HfZrNbN3 (P-3m1)

The starting structure is that of HfN (Fm-3m), with 1/3 of the Hf replaced by Zr and 1/3 of the Hf replaced by Nb in one ordered arrangement.

VASP relaxed the cell in PBEsol, with PBE PAW potentials (N, Zr_sv, Nb_sv, Hf_pv), a 520 eV cutoff, Gaussian smearing of 0.1 eV. A copy was also relaxed with the machine-learned potential PET-OMat-S.

Computing times, on virtual CPUs of a shared server
Method | k-points | One run
PBEsol (VASP) | 11×11×2 | 2.8 min on 2 CPUs
LAK (VASP) | 11×11×2 | 13 min on 2 CPUs
PET-OMat-S | n/a | under 1 s on 1 CPU
One run is the wall time to compute the 12-atom cell from scratch, at fixed geometry with those k-points, plus any analysis of its bands, orbitals and charges, which differs between methods.

A machine-learned potential finds that this structure, once disturbed, distorts and gains at least 6 meV per atom. The density of states is a broadened average over interpolated bands, and can be 20% or more from the value at the Fermi level itself.

The crystal is trigonal (P-3m1). Its primitive cell in POSCAR format:
HfZrNbN3
1.0
-1.5839 2.7435 0
-1.5839 -2.7435 0
0 0 15.4511
N Zr Nb Hf
6 2 2 2
Direct
0.6667 0.3333 0.0828
0.3333 0.6667 0.9172
0 0 0.7448
0.6667 0.3333 0.5808
0.3333 0.6667 0.4192
0 0 0.2552
0.3333 0.6667 0.1711
0.6667 0.3333 0.8289
0.3333 0.6667 0.6651
0.6667 0.3333 0.3349
0 0 0
0 0 0.5

Formation energy (eV/atom): PBEsol gives −1.734, PET-OMat-S gives −1.537
Volume per atom (Å³): PBEsol gives 11.19, PET-OMat-S gives 11.60
Bulk modulus (GPa): PET-OMat-S gives 257
Density of states within 0.4 eV of E_F (states/eV per atom): PBEsol gives 0.34

It has no band gap in PBEsol.

At 0 K, PET-OMat-S finds it unstable, with imaginary vibration in a supercell of 48 atoms (down to 157i cm⁻¹).